Relaxed structures: Pb5Hf4ZrO15

Biaxial strain was applied to Pb5Hf4ZrO15 in the (001) plane. Positive strain is tensile. Indices refer to the conventional cell of the ordered crystal (Cmm2). On the tetragonal axes of the simpler crystal in which Zr and Hf aren't told apart, (001) is of the type {001}. The atoms and the rest of the lattice relaxed, so that the only stress is the imposed one.

Pb5Hf4ZrO15 (Cmm2), -1% biaxial strain in the (001) plane, relaxed in PBE (Quantum ESPRESSO):
{"group": "Cmm2", "cell": {"a": 5.825, "b": 29.123, "c": 4.293}, "sites": [["Hf", "4e", 0, 0.1002, 0.4429], ["Hf", "4e", 0, 0.2997, 0.4425], ["O", "2b", 0, 0.5, 0.9085], ["O", "4c", 0.25, 0.25, 0.3741], ["O", "4e", 0, 0.1009, 0.908], ["O", "4e", 0, 0.3003, 0.9079], ["O", "8f", 0.2488, 0.0502, 0.3722], ["O", "8f", 0.2497, 0.3499, 0.3737], ["Pb", "2a", 0, 0, 0.0131], ["Pb", "4e", 0, 0.1995, 0.0077], ["Pb", "4e", 0, 0.3995, 0.0098], ["Zr", "2b", 0, 0.5, 0.4475]]}

Pb5Hf4ZrO15 (Cmm2), +1% biaxial strain in the (001) plane, relaxed in PBE (Quantum ESPRESSO):
{"group": "Cmm2", "cell": {"a": 5.943, "b": 29.711, "c": 4.207}, "sites": [["Hf", "4e", 0, 0.0996, 0.5668], ["Hf", "4e", 0, 0.2986, 0.5694], ["O", "2b", 0, 0.5, 0.0935], ["O", "4c", 0.25, 0.25, 0.6197], ["O", "4e", 0, 0.1034, 0.0898], ["O", "4e", 0, 0.3033, 0.0914], ["O", "8f", 0.2463, 0.0501, 0.6236], ["O", "8f", 0.2498, 0.1502, 0.6214], ["Pb", "2a", 0, 0, 0.9807], ["Pb", "4e", 0, 0.1954, 0.9933], ["Pb", "4e", 0, 0.3965, 0.9905], ["Zr", "2b", 0, 0.5, 0.5652]]}

Pb5Hf4ZrO15 (Cmm2), +2% biaxial strain in the (001) plane, relaxed in PBE (Quantum ESPRESSO):
{"group": "Cmm2", "cell": {"a": 6.001, "b": 30.005, "c": 4.17}, "sites": [["Hf", "4e", 0, 0.0987, 0.4295], ["Hf", "4e", 0, 0.2974, 0.4261], ["O", "2b", 0, 0.5, 0.9054], ["O", "4c", 0.25, 0.25, 0.3863], ["O", "4e", 0, 0.1051, 0.911], ["O", "4e", 0, 0.3049, 0.9092], ["O", "8f", 0.2439, 0.0499, 0.3787], ["O", "8f", 0.2498, 0.1501, 0.3806], ["Pb", "2a", 0, 0, 0.0231], ["Pb", "4e", 0, 0.1921, 0.0017], ["Pb", "4e", 0, 0.3938, 0.0081], ["Zr", "2b", 0, 0.5, 0.4292]]}

Pb5Hf4ZrO15 (Cmm2), +2% biaxial strain in the (001) plane, other dimensions held, relaxed in PBE (Quantum ESPRESSO):
{"group": "Cmm2", "cell": {"a": 6.001, "b": 30.005, "c": 4.247}, "sites": [["Hf", "4e", 0, 0.0991, 0.4333], ["Hf", "4e", 0, 0.2977, 0.4296], ["O", "2b", 0, 0.5, 0.9008], ["O", "4c", 0.25, 0.25, 0.3828], ["O", "4e", 0, 0.1046, 0.9071], ["O", "4e", 0, 0.3042, 0.9048], ["O", "8f", 0.2446, 0.05, 0.3762], ["O", "8f", 0.2499, 0.1501, 0.3764], ["Pb", "2a", 0, 0, 0.0299], ["Pb", "4e", 0, 0.1929, 0.0083], ["Pb", "4e", 0, 0.3945, 0.015], ["Zr", "2b", 0, 0.5, 0.4351]]}
